Relaxed structures from a DFT study of Pt on Si's site in SiC (F-43m)

They can include metastable forms, forms that only their symmetry keeps from distorting, and reference structures, such as a clean host or a free molecule. Many lattices were held, and may come from another functional.

A supercell with the defect (32 C, 1 Pt and 31 Si atoms, charge +2), relaxed in r2SCAN:
64
Lattice="0 8.7081 0 -8.7081 0 0 0 0 8.7081" pbc="T T T"
Si -4.354 0 0
Pt 0 0 0
Si -2.211 2.212 0.033
Si -4.354 4.354 0
Si 0 4.354 0
Si -6.497 6.497 0.033
C -3.273 1.091 1.091
C -5.437 3.272 1.095
C -1.091 3.273 1.091
C -7.617 5.436 1.091
C -3.271 5.437 1.095
C -5.436 7.618 1.091
C -7.554 1.155 1.155
C -1.155 7.554 1.155
Si -2.211 0.033 2.212
Si -4.356 2.183 2.183
Si -0.032 2.212 2.212
Si -6.526 4.353 2.183
Si -2.183 4.356 2.183
Si -8.676 6.497 2.212
Si -4.353 6.526 2.183
Si -6.497 8.676 2.212
C -5.437 1.095 3.271
C -1.091 1.091 3.273
C -7.613 3.272 3.271
C -3.267 3.267 3.267
C -5.442 5.442 3.267
C -1.095 5.437 3.271
C -7.617 7.618 3.273
C -3.271 7.614 3.271
Si -4.354 0 4.354
Si 0 0 4.354
Si -6.526 2.183 4.353
Si -2.183 2.183 4.356
Si -4.354 4.354 4.354
Si 0 4.354 4.354
Si -6.526 6.526 4.356
Si -2.183 6.526 4.353
C -7.617 1.091 5.436
C -3.271 1.095 5.437
C -5.442 3.267 5.442
C -1.095 3.272 5.437
C -7.613 5.437 5.437
C -3.267 5.442 5.442
C -5.437 7.614 5.437
C -1.091 7.618 5.436
Si -6.497 0.033 6.497
Si -8.676 2.212 6.497
Si -4.353 2.183 6.526
Si -6.526 4.356 6.526
Si -2.183 4.353 6.526
Si -4.356 6.526 6.526
Si -0.032 6.497 6.497
Si -2.211 8.676 6.497
C -5.436 1.091 7.617
C -1.155 1.155 7.554
C -7.617 3.273 7.617
C -3.271 3.272 7.614
C -5.437 5.437 7.613
C -1.091 5.436 7.617
C -7.554 7.554 7.554
C -3.273 7.618 7.617
Si -6.497 2.212 8.676
Si -2.212 6.497 8.676

A supercell with the defect (108 C, 1 Pt and 107 Si atoms, charge +2), relaxed in r2SCAN:
216
Lattice="0 13.0622 0 -13.0622 0 0 0 0 13.0622" pbc="T T T"
Si -8.697 0 0
Si -4.365 0 0
Si -6.531 2.18 0
Si -2.216 2.215 0.033
Si -4.364 4.365 0.007
Si 0 4.365 0
Si -10.882 6.531 0
Si -6.531 6.532 0.002
Si -2.18 6.531 0
Si -8.698 8.698 0.007
Si 0 8.697 0
Si -10.847 10.846 0.033
Si -6.531 10.882 0
C -7.619 1.089 1.089
C -3.275 1.091 1.092
C -9.788 3.275 1.094
C -5.446 3.268 1.09
C -1.092 3.274 1.092
C -11.974 5.443 1.089
C -7.618 5.444 1.09
C -3.268 5.445 1.09
C -9.794 7.617 1.09
C -5.444 7.619 1.09
C -1.089 7.619 1.089
C -11.971 9.787 1.092
C -7.617 9.794 1.09
C -3.273 9.789 1.094
C -9.788 11.97 1.092
C -5.443 11.973 1.089
C -11.904 1.159 1.162
C -1.154 11.908 1.154
Si -6.531 0 2.18
Si -2.214 0.032 2.214
Si -8.698 2.18 2.179
Si -4.368 2.186 2.187
Si -0.033 2.215 2.216
Si -10.882 4.364 2.179
Si -6.532 4.358 2.18
Si -2.187 4.368 2.187
Si -8.704 6.53 2.18
Si -4.357 6.533 2.18
Si 0 6.531 2.18
Si -10.876 8.694 2.187
Si -6.53 8.705 2.18
Si -2.179 8.699 2.179
Si -13.031 10.848 2.214
Si -8.694 10.875 2.187
Si -4.363 10.883 2.179
Si -10.847 13.03 2.216
C -9.787 1.095 3.275
C -5.445 1.089 3.268
C -1.092 1.091 3.275
C -11.967 3.275 3.275
C -7.619 3.267 3.267
C -3.268 3.267 3.268
C -9.795 5.443 3.267
C -5.443 5.444 3.267
C -1.09 5.445 3.268
C -11.973 7.617 3.268
C -7.619 7.619 3.267
C -3.267 7.62 3.267
C -9.795 9.794 3.268
C -5.443 9.795 3.267
C -1.094 9.789 3.273
C -11.971 11.97 3.275
C -7.617 11.972 3.268
C -3.273 11.968 3.273
Si -4.363 0.005 4.363
Si 0 0 4.365
Si -10.883 2.18 4.365
Si -6.531 2.18 4.357
Si -2.187 2.186 4.368
Si -8.706 4.356 4.356
Si -4.358 4.358 4.358
Si -0.007 4.365 4.364
Si -10.882 6.531 4.357
Si -6.531 6.531 4.356
Si -2.18 6.533 4.357
Si -13.058 8.699 4.363
Si -8.704 8.704 4.358
Si -4.356 8.706 4.356
Si -10.876 10.875 4.368
Si -6.53 10.882 4.357
Si -2.179 10.883 4.363
Si -8.698 13.055 4.364
C -11.974 1.089 5.443
C -7.618 1.09 5.444
C -3.268 1.089 5.445
C -9.795 3.267 5.444
C -5.443 3.267 5.443
C -1.09 3.268 5.446
C -11.972 5.444 5.444
C -7.619 5.443 5.443
C -3.267 5.444 5.443
C -9.795 7.619 5.443
C -5.443 7.619 5.443
C -1.09 7.619 5.444
C -11.973 9.794 5.445
C -7.619 9.796 5.443
C -3.267 9.795 5.443
C -9.794 11.972 5.446
C -5.444 11.972 5.444
C -1.089 11.973 5.443
Si -10.882 0 6.531
Si -2.18 0 6.531
Si -8.705 2.18 6.531
Si -4.357 2.18 6.531
Si 0 2.18 6.531
Si -10.882 4.357 6.531
Si -6.531 4.356 6.531
Si -2.18 4.358 6.532
Si -8.706 6.531 6.531
Si -4.356 6.531 6.531
Si -0.002 6.532 6.531
Si -10.882 8.705 6.531
Si -6.531 8.706 6.531
Si -2.18 8.705 6.53
Si -8.704 10.882 6.532
Si -4.357 10.882 6.53
Si 0 10.882 6.531
Si -6.531 13.06 6.531
C -9.794 1.089 7.617
C -5.444 1.09 7.618
C -1.089 1.089 7.619
C -11.973 3.268 7.617
C -7.619 3.267 7.619
C -3.267 3.267 7.619
C -9.796 5.443 7.619
C -5.443 5.443 7.619
C -1.09 5.444 7.618
C -11.972 7.618 7.618
C -7.619 7.619 7.619
C -3.267 7.619 7.619
C -9.795 9.795 7.619
C -5.443 9.796 7.619
C -1.09 9.794 7.617
C -11.974 11.973 7.619
C -7.618 11.973 7.618
C -3.268 11.972 7.617
Si -8.698 0.005 8.698
Si 0 0 8.697
Si -10.876 2.186 8.695
Si -6.531 2.18 8.705
Si -2.179 2.18 8.698
Si -13.057 4.364 8.698
Si -8.704 4.358 8.704
Si -4.356 4.356 8.706
Si -10.882 6.531 8.705
Si -6.531 6.531 8.706
Si -2.18 6.53 8.704
Si -8.706 8.706 8.706
Si -4.358 8.704 8.704
Si -0.007 8.698 8.698
Si -10.882 10.883 8.698
Si -6.532 10.882 8.704
Si -2.187 10.875 8.694
Si -4.364 13.055 8.698
C -11.971 1.091 9.789
C -7.617 1.089 9.794
C -3.275 1.095 9.787
C -9.795 3.267 9.795
C -5.444 3.267 9.795
C -1.094 3.275 9.788
C -11.973 5.445 9.794
C -7.619 5.443 9.796
C -3.267 5.443 9.795
C -9.795 7.619 9.795
C -5.443 7.619 9.795
C -1.09 7.617 9.794
C -11.967 9.787 9.787
C -7.619 9.795 9.795
C -3.268 9.794 9.795
C -9.788 11.968 9.788
C -5.446 11.972 9.794
C -1.092 11.97 9.788
Si -10.846 0.03 10.846
Si -13.032 2.216 10.846
Si -0.033 10.846 10.847
Si -2.216 13.03 10.847
Si -6.531 0 10.882
Si -8.695 2.186 10.876
Si -4.365 2.18 10.883
Si -10.876 4.367 10.876
Si -6.531 4.357 10.882
Si -2.179 4.364 10.882
Si -8.705 6.531 10.882
Si -4.357 6.531 10.882
Si 0 6.531 10.882
Si -10.883 8.698 10.883
Si -6.531 8.705 10.882
Si -2.187 8.694 10.876
Si -8.698 10.883 10.882
Si -4.368 10.875 10.876
C -1.162 1.159 11.904
C -11.904 11.9 11.904
C -9.789 1.091 11.971
C -5.443 1.089 11.974
C -11.971 3.273 11.971
C -7.617 3.268 11.973
C -3.275 3.275 11.967
C -9.794 5.445 11.973
C -5.444 5.444 11.972
C -1.089 5.443 11.974
C -11.974 7.619 11.974
C -7.618 7.618 11.972
C -3.268 7.617 11.973
C -9.787 9.787 11.967
C -5.445 9.794 11.973
C -1.092 9.787 11.971
C -7.619 11.973 11.974
C -3.275 11.97 11.971
Si -10.846 2.216 13.032
Si -2.214 10.848 13.031
Pt -13.058 0.004 13.058
Si -8.698 4.364 13.057
Si -4.363 8.699 13.058

A supercell with the defect (32 C, 1 Pt and 31 Si atoms, charge +2), relaxed in HSE06 with r2SCAN's correction to the forces for the k-mesh:
64
Lattice="0 8.6873 0 -8.6873 0 0 0 0 8.6873" pbc="T T T"
Si -4.343 0.001 -0.001
Si -2.206 2.208 0.033
Si 0.001 4.345 -0.001
Si -6.48 6.482 0.033
C -7.541 1.146 1.147
C -3.266 1.087 1.089
C -5.425 3.262 1.093
C -1.089 3.264 1.089
C -7.6 5.421 1.089
C -3.264 5.423 1.093
C -1.149 7.539 1.149
C -5.423 7.598 1.089
Si -2.206 0.034 2.206
Si -4.345 2.179 2.177
Si -0.033 2.208 2.206
Si -6.509 4.343 2.177
Si -2.177 4.346 2.177
Si -8.653 6.481 2.206
Si -4.342 6.51 2.177
Si -6.48 8.655 2.206
C -5.426 1.091 3.263
C -1.089 1.087 3.266
C -7.596 3.261 3.263
C -3.26 3.258 3.26
C -5.43 5.427 3.26
C -1.093 5.423 3.264
C -7.6 7.598 3.266
C -3.264 7.594 3.264
Si -4.343 0.002 4.343
Si 0.001 0.001 4.343
Si -6.508 2.179 4.341
Si -2.177 2.179 4.345
Si -8.685 4.344 4.343
Si -4.343 4.345 4.343
Si -6.509 6.51 4.345
Si -2.177 6.51 4.342
C -7.6 1.088 5.423
C -3.263 1.091 5.426
C -5.429 3.258 5.429
C -1.093 3.262 5.425
C -7.596 5.424 5.426
C -3.26 5.427 5.43
C -5.425 7.594 5.425
C -1.089 7.598 5.423
Si -6.479 0.035 6.479
Si -8.652 2.208 6.479
Si -4.341 2.179 6.509
Si -6.508 4.347 6.509
Si -2.177 4.343 6.509
Si -4.345 6.51 6.509
Si -0.033 6.482 6.48
Si -2.206 8.655 6.48
C -1.147 1.146 7.541
C -7.541 7.54 7.541
C -5.423 1.088 7.6
C -7.6 3.265 7.6
C -3.263 3.261 7.596
C -5.426 5.424 7.596
C -1.089 5.421 7.6
C -3.266 7.598 7.6
Pt -8.686 0 8.686
Si -6.479 2.208 8.652
Si -4.343 4.344 8.685
Si -2.206 6.481 8.653

A supercell with the defect (32 C, 1 Pt and 31 Si atoms, charge +2), relaxed in PBEsol with r2SCAN's correction to the forces for the k-mesh:
64
Lattice="0 8.7165 0 -8.7165 0 0 0 0 8.7165" pbc="T T T"
Si -2.21 2.213 0.032
Si -4.357 4.359 0
Si -6.504 6.506 0.032
Pt -0.001 8.715 0.001
C -7.568 1.148 1.15
C -3.278 1.091 1.092
C -5.444 3.272 1.097
C -1.092 3.276 1.092
C -7.626 5.439 1.092
C -3.275 5.442 1.097
C -5.44 7.624 1.092
C -1.151 7.566 1.151
Si -2.21 0.034 2.21
Si -4.359 2.185 2.184
Si -0.032 2.213 2.21
Si -6.531 4.357 2.184
Si -2.184 4.361 2.184
Si -8.683 6.506 2.211
Si -4.356 6.533 2.184
Si -6.504 8.685 2.21
C -5.443 1.095 3.275
C -1.092 1.091 3.277
C -7.622 3.273 3.275
C -3.271 3.269 3.271
C -5.448 5.446 3.271
C -1.097 5.442 3.275
C -7.626 7.624 3.278
C -3.275 7.619 3.275
Si -8.715 0.001 4.357
Si -4.357 0 4.357
Si -6.531 2.186 4.356
Si -2.184 2.185 4.359
Si -4.357 4.359 4.357
Si 0 4.359 4.357
Si -6.531 6.533 4.359
Si -2.184 6.533 4.356
C -7.626 1.091 5.441
C -3.275 1.095 5.443
C -5.448 3.269 5.448
C -1.097 3.272 5.444
C -7.622 5.442 5.443
C -3.271 5.446 5.448
C -5.444 7.619 5.444
C -1.092 7.624 5.44
Si -6.504 0.034 6.504
Si -8.683 2.212 6.504
Si -4.356 2.186 6.531
Si -6.531 4.361 6.531
Si -2.184 4.357 6.531
Si -4.359 6.533 6.531
Si -0.032 6.506 6.504
Si -2.21 8.685 6.504
C -5.441 1.091 7.626
C -1.15 1.148 7.568
C -7.626 3.276 7.626
C -3.275 3.273 7.622
C -5.443 5.442 7.622
C -1.092 5.439 7.626
C -7.568 7.567 7.568
C -3.278 7.624 7.626
Si -4.357 0.001 8.715
Si -6.504 2.212 8.683
Si -8.715 4.359 8.715
Si -2.211 6.506 8.683
